Sc4TiAsTe2 (P2/m)

This crystal was built from Sc4GeAsTe2 (P2/m) by replacing Ge by Ti.

How was it computed?
The DFT code relaxed the cell in r2SCAN, with the DFT code's soft PAW datasets, plane waves to 500 eV, Gaussian smearing of 0.1 eV. A copy was also relaxed with the hybrid HSE06 and PBEsol.

Computing times, on virtual CPUs of a shared AMD EPYC server
Method | k-points | One run
r2SCAN | 6×9×5 | 90 s on 2 CPUs
PBEsol | 6×9×5 | 1.7 min on 1 CPU
r2SCAN+rVV10 | 6×9×5 | 86 s on 2 CPUs
HSE06 | 5×7×4 | 55 s on 8 CPUs
One run is the wall time to compute the 8-atom cell from scratch, at fixed geometry with those k-points, plus any analysis of its bands, orbitals and charges, which differs between methods.

The cell's proportions changed by 25% as it relaxed. A machine-learned potential finds that this structure, once disturbed, distorts and gains at least 128 meV per atom. r2SCAN tends to overstate a metal's moments. HSE06 tends to make a metal's bands too wide and its moments too large, so a GGA is often nearer to measurement. Bulk Sc4TiAsTe2 was computed with parallel spins. At its relaxed geometry under PBEsol, the lower of two antiparallel starts ends about 55 meV per magnetic atom lower, so the moment, gap and stability given are not the ground state's.

What does the calculation predict?
Property | Method and value
Formation energy (eV/atom) | r2SCAN gives −0.790, HSE06 gives −0.796, PBEsol gives −0.651
Spin moment per atom (μB) | r2SCAN gives 0.40, HSE06 gives 0.37, PBEsol gives 0.35
Volume per atom (Å³) | r2SCAN gives 24.05, HSE06 gives 23.88, PBEsol gives 22.81
Bulk modulus (GPa) | r2SCAN gives 59, HSE06 gives 59, PBEsol gives 63

It has no band gap in r2SCAN, and the states at the Fermi level are mainly Sc d. It has none in HSE06 either.

What is known of its stability?
At 0 K, PBEsol finds it unstable in this magnetic order.

Where are the atoms?
The crystal is monoclinic (P2/m). Its primitive cell in POSCAR format:
Sc4TiAsTe2
1.0
7.7739 0 0.3799
0 3.8578 0
-2.2001 0 6.3079
Sc Ti As Te
4 1 1 2
Direct
0.2785 0 0.7863
0.7215 0 0.2137
0.2725 0.5 0.2344
0.7275 0.5 0.7656
0 0 0
0.5 0.5 0
0 0.5 0.5
0.5 0 0.5